Relaxed structures: WMoO6

In WMoO6, one Mo atom in 4 was replaced by Cr or Nb. All runs used one cell of 32 atoms, in which the atoms and the lattice relaxed.

WMoO6 (P4mm), relaxed in WC (SIESTA):
{"group": "P4mm", "cell": {"a": 5.318, "c": 3.963}, "sites": [["Mo", "1a", 0, 0, 0.928], ["O", "1a", 0, 0, 0.4904], ["O", "1b", 0.5, 0.5, 0.5137], ["O", "4d", 0.2496, 0.2496, 0.0002], ["W", "1b", 0.5, 0.5, 0.0672]]}

Cr substituting for Mo in WMoO6 (P4mm), 1 in 4, relaxed in r2SCAN (VASP):
{"group": "I4mm", "cell": {"a": 10.5, "c": 8.063}, "sites": [["Cr", "2a", 0, 0, 0.9603], ["Mo", "2a", 0, 0, 0.4648], ["Mo", "4b", 0, 0.5, 0.4536], ["O", "2a", 0, 0, 0.2556], ["O", "2a", 0, 0, 0.7628], ["O", "4b", 0, 0.5, 0.2423], ["O", "8c", 0.1201, 0.1201, 0], ["O", "8c", 0.1256, 0.1256, 0.5089], ["O", "8c", 0.2464, 0.2464, 0.2541], ["O", "16e", 0.1238, 0.3744, 0.9957], ["W", "8c", 0.2468, 0.2468, 0.0369]]}

Cr substituting for Mo in WMoO6 (P4mm), 1 in 4, relaxed in PBEsol (GPAW):
{"group": "I4mm", "cell": {"a": 10.477, "c": 8.002}, "sites": [["Cr", "2a", 0, 0, 0.0392], ["Mo", "2a", 0, 0, 0.5356], ["Mo", "4b", 0, 0.5, 0.0459], ["O", "2a", 0, 0, 0.2365], ["O", "2a", 0, 0, 0.7457], ["O", "4b", 0, 0.5, 0.258], ["O", "8c", 0.1202, 0.1202, 0.9993], ["O", "8c", 0.1255, 0.1255, 0.4919], ["O", "8c", 0.2469, 0.2469, 0.7455], ["O", "16e", 0.1239, 0.3745, 0.0043], ["W", "8c", 0.2468, 0.2468, 0.9634]]}

Cr substituting for Mo in WMoO6 (P4mm), 1 in 4, relaxed in WC (SIESTA):
{"group": "I4mm", "cell": {"a": 10.538, "c": 7.954}, "sites": [["Cr", "2a", 0, 0, 0.962], ["Mo", "2a", 0, 0, 0.4674], ["Mo", "4b", 0, 0.5, 0.4562], ["O", "2a", 0, 0, 0.2524], ["O", "2a", 0, 0, 0.7618], ["O", "4b", 0, 0.5, 0.2387], ["O", "8c", 0.1198, 0.1198, 0.0002], ["O", "8c", 0.1258, 0.1258, 0.5094], ["O", "8c", 0.2465, 0.2465, 0.2567], ["O", "16e", 0.1239, 0.3741, 0.9955], ["W", "8c", 0.2466, 0.2466, 0.0343]]}

Nb substituting for Mo in WMoO6 (P4mm), 1 in 4, relaxed in PBEsol (GPAW):
{"group": "I4mm", "cell": {"a": 10.623, "c": 7.975}, "sites": [["Mo", "2a", 0, 0, 0.5378], ["Mo", "4b", 0, 0.5, 0.0364], ["Nb", "2a", 0, 0, 0.0444], ["O", "2a", 0, 0, 0.2631], ["O", "2a", 0, 0, 0.7517], ["O", "4b", 0, 0.5, 0.2496], ["O", "8c", 0.125, 0.125, 0.5047], ["O", "8c", 0.1283, 0.1283, 0.9987], ["O", "8c", 0.2484, 0.2484, 0.2447], ["O", "16e", 0.1232, 0.3751, 0.4981], ["W", "8c", 0.2498, 0.2498, 0.9633]]}

Nb substituting for Mo in WMoO6 (P4mm), 1 in 4, relaxed in WC (SIESTA):
{"group": "I4mm", "cell": {"a": 10.694, "c": 7.915}, "sites": [["Mo", "2a", 0, 0, 0.5338], ["Mo", "4b", 0, 0.5, 0.0331], ["Nb", "2a", 0, 0, 0.0394], ["O", "2a", 0, 0, 0.2662], ["O", "2a", 0, 0, 0.7545], ["O", "4b", 0, 0.5, 0.2524], ["O", "8c", 0.1251, 0.1251, 0.5049], ["O", "8c", 0.1282, 0.1282, 0.9986], ["O", "8c", 0.2484, 0.2484, 0.2427], ["O", "16e", 0.1236, 0.3748, 0.4981], ["W", "8c", 0.25, 0.25, 0.4665]]}
